Relaxed structures: MoSeTe

One point defect at a time was put into MoSeTe: Te-on-Se antisite (site 1 of 2); Se vacancy (site 2 of 2); Te vacancy (site 2 of 2). The perfect cell has 36 atoms. Its lattice was held, and the atoms relaxed.

MoSeTe (P-3m1), relaxed in r2SCAN+rVV10:
{"group": "P-3m1", "cell": {"a": 3.418, "c": 27.316}, "sites": [["Mo", "2d", "1/3", "2/3", 0.118], ["Mo", "2d", "1/3", "2/3", 0.6323], ["Se", "2d", "1/3", "2/3", 0.8226], ["Se", "2d", "1/3", "2/3", 0.9414], ["Te", "2d", "1/3", "2/3", 0.3003], ["Te", "2d", "1/3", "2/3", 0.4352]]}

MoSeTe (P-3m1), relaxed in rVV10:
{"group": "P-3m1", "cell": {"a": 3.473, "c": 27.425}, "sites": [["Mo", "2d", "1/3", "2/3", 0.1178], ["Mo", "2d", "1/3", "2/3", 0.6325], ["Se", "2d", "1/3", "2/3", 0.822], ["Se", "2d", "1/3", "2/3", 0.9424], ["Te", "2d", "1/3", "2/3", 0.2992], ["Te", "2d", "1/3", "2/3", 0.4358]]}

A neutral Te-on-Se antisite (site 1 of 2) in MoSeTe (P-3m1), 36-atom cell, relaxed in r2SCAN+rVV10:
{"group": "P31m", "cell": {"a": 5.921, "c": 27.316}, "sites": [["Mo", "1a", 0, 0, 0.3697], ["Mo", "1a", 0, 0, 0.8809], ["Mo", "2b", "1/3", "2/3", 0.3701], ["Mo", "2b", "1/3", "2/3", 0.881], ["Mo", "3c", 0, 0.659, 0.1153], ["Mo", "3c", 0, 0.6666, 0.6328], ["Se", "1a", 0, 0, 0.0579], ["Se", "2b", "1/3", "2/3", 0.0553], ["Se", "2b", "1/3", "2/3", 0.175], ["Se", "3c", 0, 0.6666, 0.8216], ["Se", "3c", 0, 0.6669, 0.9403], ["Te", "1a", 0, 0, 0.1821], ["Te", "1a", 0, 0, 0.5655], ["Te", "1a", 0, 0, 0.7002], ["Te", "2b", "1/3", "2/3", 0.5654], ["Te", "2b", "1/3", "2/3", 0.7002], ["Te", "3c", 0, 0.6652, 0.3026], ["Te", "3c", 0, 0.6672, 0.4374]]}

A neutral Te-on-Se antisite (site 1 of 2) in MoSeTe (P-3m1), 36-atom cell, relaxed in rVV10:
{"group": "P31m", "cell": {"a": 6.015, "c": 27.425}, "sites": [["Mo", "1a", 0, 0, 0.3694], ["Mo", "1a", 0, 0, 0.8811], ["Mo", "2b", "1/3", "2/3", 0.3699], ["Mo", "2b", "1/3", "2/3", 0.8812], ["Mo", "3c", 0, 0.6587, 0.115], ["Mo", "3c", 0, 0.6666, 0.6331], ["Se", "1a", 0, 0, 0.0569], ["Se", "2b", "1/3", "2/3", 0.0542], ["Se", "2b", "1/3", "2/3", 0.1756], ["Se", "3c", 0, 0.6666, 0.821], ["Se", "3c", 0, 0.6669, 0.9413], ["Te", "1a", 0, 0, 0.1826], ["Te", "1a", 0, 0, 0.5649], ["Te", "1a", 0, 0, 0.7013], ["Te", "2b", "1/3", "2/3", 0.5648], ["Te", "2b", "1/3", "2/3", 0.7013], ["Te", "3c", 0, 0.6651, 0.3015], ["Te", "3c", 0, 0.6672, 0.438]]}

A neutral Se vacancy (site 2 of 2) in MoSeTe (P-3m1), 36-atom cell, spin-polarized, relaxed in r2SCAN+rVV10:
{"group": "P31m", "cell": {"a": 5.921, "c": 27.316}, "sites": [["Mo", "1a", 0, 0, 0.3677], ["Mo", "1a", 0, 0, 0.8827], ["Mo", "2b", "1/3", "2/3", 0.3675], ["Mo", "2b", "1/3", "2/3", 0.8828], ["Mo", "3c", 0, 0.6508, 0.1178], ["Mo", "3c", 0, 0.6667, 0.6325], ["Se", "1a", 0, 0, 0.1712], ["Se", "2b", "1/3", "2/3", 0.0578], ["Se", "2b", "1/3", "2/3", 0.1788], ["Se", "3c", 0, 0.6666, 0.8233], ["Se", "3c", 0, 0.6669, 0.9421], ["Te", "1a", 0, 0, 0.565], ["Te", "1a", 0, 0, 0.6999], ["Te", "2b", "1/3", "2/3", 0.565], ["Te", "2b", "1/3", "2/3", 0.6999], ["Te", "3c", 0, 0.6664, 0.435], ["Te", "3c", 0, 0.6674, 0.3001]]}

A neutral Se vacancy (site 2 of 2) in MoSeTe (P-3m1), 36-atom cell, spin-polarized, relaxed in rVV10:
{"group": "P31m", "cell": {"a": 6.015, "c": 27.425}, "sites": [["Mo", "1a", 0, 0, 0.3672], ["Mo", "1a", 0, 0, 0.883], ["Mo", "2b", "1/3", "2/3", 0.3669], ["Mo", "2b", "1/3", "2/3", 0.8831], ["Mo", "3c", 0, 0.6463, 0.1178], ["Mo", "3c", 0, 0.6667, 0.6328], ["Se", "1a", 0, 0, 0.1706], ["Se", "2b", "1/3", "2/3", 0.0566], ["Se", "2b", "1/3", "2/3", 0.18], ["Se", "3c", 0, 0.6667, 0.8228], ["Se", "3c", 0, 0.6669, 0.9432], ["Te", "1a", 0, 0, 0.5644], ["Te", "1a", 0, 0, 0.7011], ["Te", "2b", "1/3", "2/3", 0.5644], ["Te", "2b", "1/3", "2/3", 0.7011], ["Te", "3c", 0, 0.6664, 0.4354], ["Te", "3c", 0, 0.6676, 0.2987]]}

A neutral Te vacancy (site 2 of 2) in MoSeTe (P-3m1), 36-atom cell, relaxed in r2SCAN+rVV10:
{"group": "P31m", "cell": {"a": 5.921, "c": 27.316}, "sites": [["Mo", "1a", 0, 0, 0.3676], ["Mo", "1a", 0, 0, 0.8827], ["Mo", "2b", "1/3", "2/3", 0.368], ["Mo", "2b", "1/3", "2/3", 0.8825], ["Mo", "3c", 0, 0.6475, 0.6321], ["Mo", "3c", 0, 0.6667, 0.1183], ["Se", "1a", 0, 0, 0.059], ["Se", "1a", 0, 0, 0.1777], ["Se", "2b", "1/3", "2/3", 0.059], ["Se", "2b", "1/3", "2/3", 0.1777], ["Se", "3c", 0, 0.6664, 0.942], ["Se", "3c", 0, 0.6673, 0.8232], ["Te", "1a", 0, 0, 0.6936], ["Te", "2b", "1/3", "2/3", 0.5626], ["Te", "2b", "1/3", "2/3", 0.7008], ["Te", "3c", 0, 0.6662, 0.3004], ["Te", "3c", 0, 0.6677, 0.4353]]}

A neutral Te vacancy (site 2 of 2) in MoSeTe (P-3m1), 36-atom cell, relaxed in rVV10:
{"group": "P31m", "cell": {"a": 6.015, "c": 27.425}, "sites": [["Mo", "1a", 0, 0, 0.3674], ["Mo", "1a", 0, 0, 0.883], ["Mo", "2b", "1/3", "2/3", 0.3678], ["Mo", "2b", "1/3", "2/3", 0.8828], ["Mo", "3c", 0, 0.6406, 0.6323], ["Mo", "3c", 0, 0.6667, 0.1181], ["Se", "1a", 0, 0, 0.058], ["Se", "1a", 0, 0, 0.1783], ["Se", "2b", "1/3", "2/3", 0.058], ["Se", "2b", "1/3", "2/3", 0.1783], ["Se", "3c", 0, 0.6663, 0.943], ["Se", "3c", 0, 0.6675, 0.8227], ["Te", "1a", 0, 0, 0.693], ["Te", "2b", "1/3", "2/3", 0.5615], ["Te", "2b", "1/3", "2/3", 0.7026], ["Te", "3c", 0, 0.6662, 0.2993], ["Te", "3c", 0, 0.6678, 0.4359]]}
